Crystal record: Ba3CaAg4Se2Te2F4 (I4mm)

Ba3CaAg4Se2Te2F4 was built from Ba2Ag2SeTeF2 (P4mm) by replacing 25% of the Ba by Ca in an ordered pattern.

VASP relaxed the cell in HSE06, with PBE PAW potentials (F, Ca_sv, Se, Ag, Te_GW, Ba_sv_GW), a 520 eV cutoff, Gaussian smearing of 0.02 eV, 25% exact exchange screened at 0.2 1/Å, and energies, forces and stresses corrected to twice the k-points along each axis by r2SCAN's change. A copy was also relaxed with r2SCAN (VASP).

Computing times, on virtual CPUs of a shared Intel Xeon server
Method | k-points | One run
HSE06 (VASP) | 2×2×2 | 6.7 min on 8 CPUs
r2SCAN (VASP) | 4×4×4 | 3 min on 16 CPUs
HSE12 (VASP) | 2×2×2 | 5.8 min on 8 CPUs
One run is the wall time to compute the 16-atom cell from scratch, at fixed geometry with those k-points, plus any analysis of its bands, orbitals and charges, which differs between methods. Semilocal runs correct the energies, forces and stresses of HSE06 (VASP) for a coarse k-mesh, and a single run's time leaves them out.

Spin-orbit coupling is left out of the properties listed below, though the crystal holds Te. The HSE06 k-mesh is coarse, which can put its gap about 0.1 eV off.

The crystal is tetragonal (I4mm). Its primitive cell in fractional coordinates:
a, b, c = 6.204, 6.204, 10.533 Å; α, β, γ = 107.13°, 107.13°, 90°
F 0.0021 0.0021 0.473
F 0.4709 0.4709 0.473
F 0.4709 0.0021 0.473
F 0.0021 0.4709 0.473
Se 0.0909 0.5909 0.1818
Se 0.5909 0.0909 0.1818
Ag 0.7559 0.7559 0.0045
Ag 0.2486 0.2486 0.0045
Ag 0.2486 0.7559 0.0045
Ag 0.7559 0.2486 0.0045
Te 0.4062 0.4062 0.8123
Te 0.9016 0.9016 0.8032
Ca 0.179 0.179 0.358
Ba 0.6607 0.6607 0.3214
Ba 0.3147 0.8147 0.6295
Ba 0.8147 0.3147 0.6295

Property | Method and value
Band gap (eV) | HSE06 gives 1.95, r2SCAN gives 1.51
Formation energy (eV/atom) | HSE06 gives −2.147, r2SCAN gives −2.202
Volume per atom (Å³) | HSE06 gives 23.04, r2SCAN gives 22.85

In HSE06 the gap is direct in this ordered cell; the valence edge is mainly Te p, Ag d and Se p.

At 0 K, the machine-learned potential SevenNet-l3i5 finds no imaginary vibration in a supercell of 64 atoms. Its HSE06 energy of mixing from Ba2Ag2SeTeF2 and Ca2Ag2SeTeF2 in the P4mm structure is +14 meV/atom.